Tetragonal AuNi2 from first principles

AuNi2 was modelled from AuCu2 (I4/mmm; itself made from Cu by substitution) by replacing Cu by Ni.

Method
Structure relaxed by PBEsol in the program VASP. Also run on that structure: r2SCAN (GPAW).

Computing times, on virtual CPUs of a shared server
Method | k-points | One run
PBEsol (VASP) | 14×14×14 | not given
r2SCAN (GPAW) | 14×14×14 | 46 min on 8 CPUs
One run is the wall time to compute the 3-atom cell from scratch, at fixed geometry with those k-points, plus any analysis of its bands, orbitals and charges, which differs between methods.

A machine-learned potential finds that this structure, once disturbed, distorts and gains at least 7 meV per atom. The density of states is a broadened average over interpolated bands, and can be 20% or more from the value at the Fermi level itself. The Fermi velocity is from interpolated bands, which at times puts it 10 to 20% too low. Bulk AuNi2 was computed with parallel spins. At its relaxed geometry under PBEsol, the lower of two antiparallel starts ends within 15 meV per magnetic atom, so the true order is left open.

Structure
Tetragonal, I4/mmm (No. 139), with a = 2.972 Å, c = 8.567 Å
Ni 4e (0, 0, 0.318)
Au 2a (0, 0, 0)

Properties
Property | PBEsol | r2SCAN
Formation energy (eV/atom) | 0.105 | n/a
Spin moment per atom (μB) | 0.32 | 0.44
Volume per atom (Å³) | 12.61 | n/a
Density of states at E_F (states/eV per atom) | 1.29 | 0.94
Highest phonon at Γ (cm⁻¹) | 236 | n/a
Mean Fermi velocity (10⁵ m/s) | 2.5 | 3.3

It has no band gap in PBEsol, and the states at the Fermi level are mainly Ni d. The machine-learned potential MACE-MPA-0 has no result, as it relaxes the crystal to another structure.

Stability
At 0 K, PBEsol finds no imaginary vibration at the zone centre. In PBEsol it is unstable against its elements.